Relaxed structures: TlCr5Se8

One point defect at a time was put into TlCr5Se8: Se-on-Cr antisite (site 1 of 3); Se vacancy (site 4 of 4); Tl interstitial. The perfect cell has 28 atoms. Its lattice was held, and the atoms relaxed.

TlCr5Se8 (C2/m), spin-polarized, relaxed in r2SCAN:
{"group": "C2/m", "cell": {"a": 18.947, "b": 3.666, "c": 9.089, "beta": 105.32}, "sites": [["Cr", "2d", 0, 0.5, 0.5], ["Cr", "4i", 0.1578, 0, 0.4743], ["Cr", "4i", 0.2045, 0, 0.8343], ["Se", "4i", 0.0761, 0, 0.6514], ["Se", "4i", 0.0836, 0.5, 0.3225], ["Se", "4i", 0.1701, 0.5, 0.989], ["Se", "4i", 0.2381, 0.5, 0.6558], ["Tl", "2a", 0, 0, 0]]}

TlCr5Se8 (started in C2/m), spin-polarized, relaxed in PBEsol (doubtful: it relaxed to a cell whose proportions differ from the given one's by over 8%):
{"group": "P-1", "cell": {"a": 3.61, "b": 8.824, "c": 9.457, "alpha": 104.36, "beta": 101.0, "gamma": 90.0}, "sites": [["Cr", "1e", 0.5, 0.5, 0], ["Cr", "2i", 0.1573, 0.4755, 0.3146], ["Cr", "2i", 0.2039, 0.8345, 0.4075], ["Se", "2i", 0.0744, 0.6585, 0.1485], ["Se", "2i", 0.2618, 0.3437, 0.524], ["Se", "2i", 0.3307, 0.0069, 0.6616], ["Se", "2i", 0.4152, 0.6795, 0.8306], ["Tl", "1a", 0, 0, 0]]}

A neutral Se-on-Cr antisite (site 1 of 3) in TlCr5Se8 (C2/m), 28-atom cell, spin-polarized, relaxed in r2SCAN:
{"group": "P-1", "cell": {"a": 7.331, "b": 9.089, "c": 9.649, "alpha": 105.03, "beta": 100.95, "gamma": 90.0}, "sites": [["Cr", "1e", 0.5, 0.5, 0], ["Cr", "2i", 0.1467, 0.164, 0.5855], ["Cr", "2i", 0.1722, 0.5224, 0.6821], ["Cr", "2i", 0.3318, 0.4772, 0.3175], ["Cr", "2i", 0.3528, 0.8359, 0.4123], ["Se", "1c", 0, 0.5, 0], ["Se", "2i", 0.0444, 0.3186, 0.1757], ["Se", "2i", 0.0833, 0.987, 0.3374], ["Se", "2i", 0.12, 0.6563, 0.4773], ["Se", "2i", 0.2195, 0.3396, 0.8449], ["Se", "2i", 0.2968, 0.6597, 0.1547], ["Se", "2i", 0.3811, 0.343, 0.5217], ["Se", "2i", 0.415, 0.0139, 0.6619], ["Se", "2i", 0.4571, 0.676, 0.831], ["Tl", "2i", 0.2395, 0.9991, 0.9502]]}

A neutral Se-on-Cr antisite (site 1 of 3) in TlCr5Se8 (C2/m), 28-atom cell, spin-polarized, relaxed in PBEsol (doubtful: it relaxed to a cell whose proportions differ from the given one's by over 8%):
{"group": "P-1", "cell": {"a": 7.221, "b": 8.824, "c": 9.457, "alpha": 104.36, "beta": 101.0, "gamma": 90.0}, "sites": [["Cr", "1e", 0.5, 0.5, 0], ["Cr", "2i", 0.1475, 0.1631, 0.588], ["Cr", "2i", 0.1729, 0.521, 0.6825], ["Cr", "2i", 0.3317, 0.4789, 0.317], ["Cr", "2i", 0.3531, 0.8377, 0.4118], ["Se", "1c", 0, 0.5, 0], ["Se", "2i", 0.0452, 0.3152, 0.1803], ["Se", "2i", 0.0833, 0.9918, 0.3355], ["Se", "2i", 0.1198, 0.6573, 0.4768], ["Se", "2i", 0.2223, 0.3325, 0.8478], ["Se", "2i", 0.2984, 0.6672, 0.1522], ["Se", "2i", 0.381, 0.3418, 0.5214], ["Se", "2i", 0.416, 0.0097, 0.6658], ["Se", "2i", 0.4569, 0.6784, 0.8292], ["Tl", "2i", 0.2483, 0.9997, 0.9937]]}

A neutral Se vacancy (site 4 of 4) in TlCr5Se8 (C2/m), 28-atom cell, spin-polarized, relaxed in r2SCAN:
27
Lattice="0 7.3314 0 2.3499 0 -8.7797 -9.4733 -1.8328 0.0549" pbc="T T T"
Tl 1.76 0.064 -8.689
Tl -6.547 1.786 -8.662
Se -0.91 1.83 -8.654
Se -0.887 5.499 -8.702
Cr -1.945 -0.009 -7.315
Cr -1.907 3.672 -7.301
Se -6.199 3.678 -5.965
Se -6.305 -0.007 -5.893
Se -3.013 1.832 -5.841
Se 0.08 -0.017 -5.676
Se 0.082 3.679 -5.664
Se -2.936 5.5 -5.665
Cr -5.244 1.835 -4.593
Cr -5.234 5.5 -4.572
Cr -8.151 3.662 -4.484
Cr -8.302 -0.003 -4.307
Cr -1.92 0.069 -4.172
Cr -1.913 3.6 -4.161
Se -4.167 0 -2.987
Se -7.245 1.867 -3.003
Se -4.155 3.666 -2.985
Se -7.248 5.46 -3.009
Se -0.816 1.827 -2.77
Cr -5.205 1.832 -1.435
Cr -5.229 5.496 -1.435
Se -6.237 -0.001 -0.072
Se -6.207 3.665 -0.055

A neutral Se vacancy (site 4 of 4) in TlCr5Se8 (C2/m), 28-atom cell, spin-polarized, relaxed in PBEsol (doubtful: it relaxed to a cell whose proportions differ from the given one's by over 8%):
27
Lattice="0 7.2206 0 2.2412 0 -8.5348 -9.2828 -1.8052 -0.0129" pbc="T T T"
Tl -7.047 -1.782 -8.504
Tl -7.019 1.783 -8.511
Se -0.901 1.805 -8.471
Se -0.865 5.416 -8.518
Cr -1.906 -0.015 -7.155
Cr -1.898 3.627 -7.151
Se -6.118 3.615 -5.864
Se -6.21 -0.002 -5.813
Se -2.976 1.805 -5.689
Se 0.081 -0.014 -5.578
Se 0.086 3.623 -5.578
Se -2.913 5.417 -5.533
Cr -5.187 1.808 -4.49
Cr -5.197 5.414 -4.477
Cr -8.036 3.61 -4.393
Cr -8.162 -0.001 -4.253
Cr -1.907 0.075 -4.109
Cr -1.901 3.536 -4.111
Se -4.118 0.004 -2.937
Se -7.183 1.84 -2.895
Se -4.099 3.607 -2.934
Se -7.196 5.379 -2.885
Se -0.857 1.805 -2.695
Cr -5.132 1.805 -1.412
Cr -5.13 5.413 -1.417
Se -6.135 -0.007 -0.063
Se -6.126 3.615 -0.057

A neutral Tl interstitial in TlCr5Se8 (C2/m), 28-atom cell, spin-polarized, relaxed in r2SCAN:
29
Lattice="0 7.3314 0 2.3499 0 -8.7797 -9.4733 -1.8328 0.0549" pbc="T T T"
Tl -6.946 1.832 -8.704
Se -0.874 1.897 -8.582
Se -0.902 5.438 -8.572
Tl -5.756 5.511 -7.996
Cr -1.857 0.009 -7.234
Cr -1.899 3.655 -7.184
Se -6.219 0.059 -5.766
Se -6.212 3.61 -5.775
Se 0.193 0 -5.714
Se -2.924 1.815 -5.686
Se 0.185 3.666 -5.708
Se -2.941 5.512 -5.705
Cr -5.196 5.5 -4.467
Cr -5.156 1.834 -4.449
Cr -8.233 0.006 -4.284
Cr -8.228 3.66 -4.289
Cr -1.788 -0.002 -4.158
Cr -1.825 3.665 -4.171
Se -4.043 -0.015 -2.918
Se -7.173 1.833 -2.916
Se -4.06 3.685 -2.936
Se -0.765 5.442 -2.856
Se -7.18 5.498 -2.912
Se -0.772 1.885 -2.848
Cr -5.08 1.843 -1.443
Cr -5.131 5.491 -1.393
Tl -1.225 -0.015 -0.617
Se -6.087 0.065 -0.055
Se -6.11 3.599 -0.044
